Relaxed structures: SbSeI

One point defect at a time was put into SbSeI: I-on-Se antisite; I vacancy; Se-on-I antisite. The perfect cell has 24 atoms. Its lattice was held, and the atoms relaxed.

A neutral I-on-Se antisite in SbSeI (Pnma), 24-atom cell, relaxed in PBE+D3(BJ) (VASP):
24
Lattice="0 -8.2201 0 8.6275 0 0 0 4.11 10.3906" pbc="T T T"
Se 7.172 -1.028 0.486
I 7.018 -5.138 0.629
Sb 1.425 -5.138 1.34
Sb 1.065 -1.028 1.38
I 4.114 -7.228 1.823
I 4.114 -3.047 1.823
I 8.523 -3.068 3.413
I 8.523 1.013 3.413
Sb 5.373 -5.138 3.933
Sb 5.43 -1.028 3.858
Se 2.83 -5.138 4.667
Se 2.889 -1.028 4.662
Se 5.757 -3.095 5.742
Se 5.757 1.04 5.742
Sb 3.217 -3.063 6.526
Sb 3.217 1.008 6.526
I 0.12 -5.138 6.954
I 0.104 -1.028 6.958
I 4.391 -1.028 8.545
I 4.439 3.083 8.608
Sb 7.571 -3.173 8.958
Sb 7.571 1.118 8.958
Se 1.455 -3.06 9.872
Se 1.455 1.005 9.872

A neutral I vacancy in SbSeI (Pnma), 24-atom cell, relaxed in PBE+D3(BJ) (VASP):
23
Lattice="0 -8.2201 0 8.6275 0 0 0 4.11 10.3906" pbc="T T T"
Se 7.17 -5.138 0.312
Se 7.172 -1.028 0.629
Sb 1.003 -5.138 1.269
Sb 1.115 -1.028 1.36
I 4.173 -7.201 1.808
I 4.173 -3.074 1.808
I 8.452 -3.118 3.389
I 8.452 1.063 3.389
Sb 5.327 -5.138 3.854
Sb 5.416 -1.028 3.876
Se 2.809 -5.138 4.711
Se 2.882 -1.028 4.696
Se 5.784 -3.092 5.731
Se 5.784 1.037 5.731
Sb 3.266 -3.055 6.559
Sb 3.266 1 6.559
I 0.178 -1.028 7.003
I 4.421 -1.028 8.625
I 4.476 3.083 8.642
Sb 7.573 -3.28 9.038
Sb 7.573 1.225 9.038
Se 1.462 -3.168 9.838
Se 1.462 1.113 9.838

A neutral Se-on-I antisite in SbSeI (Pnma), 24-atom cell, spin-polarized, relaxed in PBE+D3(BJ) (VASP):
24
Lattice="0 -8.2201 0 8.6275 0 0 0 4.11 10.3906" pbc="T T T"
Se 7.116 -5.138 0.437
Se 7.154 -1.028 0.518
Sb 0.92 -5.138 1.284
Sb 1.037 -1.028 1.357
I 4.167 -7.208 1.79
I 4.167 -3.067 1.79
I 8.493 -3.094 3.46
I 8.493 1.039 3.46
Sb 5.352 -5.138 3.816
Sb 5.405 -1.028 3.847
Se 2.836 -5.138 4.677
Se 2.884 -1.028 4.676
Se 5.782 -3.097 5.704
Se 5.782 1.042 5.704
Sb 3.259 -3.079 6.535
Sb 3.259 1.024 6.535
I 0.173 -1.028 6.98
Se 0.173 -5.138 7.333
I 4.43 -1.028 8.589
I 4.485 3.083 8.601
Sb 7.617 -3.221 8.931
Sb 7.617 1.166 8.931
Se 1.466 -3.117 9.867
Se 1.466 1.062 9.867
